Crystal record: Al2Si2O7 (C2/m)

This crystal was derived from Sc2Si2O7 (C2/m) by replacing Sc by Al.

Method
The geometry is from HSE06 (our DFT code, 420 eV cutoff) under symmetry constraints. Values from r2SCAN (our DFT code) and the machine-learned potential SevenNet-0 follow a separate relaxation.

Computing times, on virtual CPUs of a shared AMD EPYC server
Method | k-points | One run
HSE06 (our DFT code) | 6×6×6 | 66 s on 2 CPUs
HSE06 (VASP) | 4×4×4 | not given
r2SCAN (our DFT code) | 6×6×6 | 46 s on 1 CPU
r2SCAN-L (VASP) | 6×6×6 | not given
r2SCAN (our DFT code, second run) | 6×6×6 | 28 s on 1 CPU
DD-r2SCANH (our DFT code) | 3×3×3 | 47 s on 1 CPU
HSE06+BSE (VASP) | 5×5×6 | not given
SevenNet-0 | n/a | under 1 s on 1 CPU
One run is the wall time to compute the 11-atom cell from scratch, at fixed geometry with those k-points, plus any analysis of its bands, orbitals and charges, which differs between methods. One run of DD-r2SCANH (our DFT code) leaves out the run for its permittivity. Semilocal runs correct the energies, forces and stresses of HSE06 (VASP) for a coarse k-mesh, and a single run's time leaves them out. The time of a method with +BSE in its name includes its semilocal bands and screening, but not the run whose gap it borrows.

Properties
Property | HSE06 | r2SCAN | SevenNet-0
Band gap (eV) | 7.35 | 6.22 | n/a
Formation energy (eV/atom) | −2.941 | −3.076 | −2.855
Volume per atom (Å³) | 9.73 | 9.78 | 10.07
Harmonic-mean electron mass (m_e) | n/a | 0.424 | n/a
Highest TO phonon at Γ (cm⁻¹) | n/a | n/a | 1238

In HSE06 the gap is direct; the valence edge is mainly O p; the conduction edge is mainly O s and Al s. The hybrid DD-r2SCANH in our DFT code disagrees on the band gap, giving 9.48 eV. Excitons were added by the Bethe-Salpeter equation (HSE06+BSE, in VASP), on PBEsol bands moved rigidly to the gap of HSE06. The equation's k-mesh and limited bands can put its refractive index 5% off, or 10% near the absorption edge. HSE06's gap is often 1 to 3 eV too narrow in a wide-gap crystal, and about 1 eV in a thin film, which puts the excitons too low by as much, and an index up to 15% too high. In HSE06+BSE, the mean refractive index at 589 nm is 1.77.

Stability
At 0 K, PBEsol in our DFT code finds it unstable, with imaginary vibration at the zone centre (down to 82i cm⁻¹).

Structure
The crystal is monoclinic (C2/m). Its primitive cell in extended XYZ format, in Å:
11
Lattice="2.9693 -3.9998 -0.0396 2.9693 3.9998 -0.0396 -1 0 4.5171" pbc="T T T"
O -0.5 0 2.259
O 1.733 0 3.273
O 3.206 0 1.164
O 1.171 1.361 0.896
O 3.767 -1.361 3.542
O 3.767 1.361 3.542
O 1.171 -1.361 0.896
Si 1.005 0 1.782
Si 3.933 0 2.656
Al 2.969 -1.492 -0.04
Al 2.969 1.492 -0.04

Al has 6 O at 1.87 to 2.03 Å; Si has 4 O at 1.58 to 1.66 Å.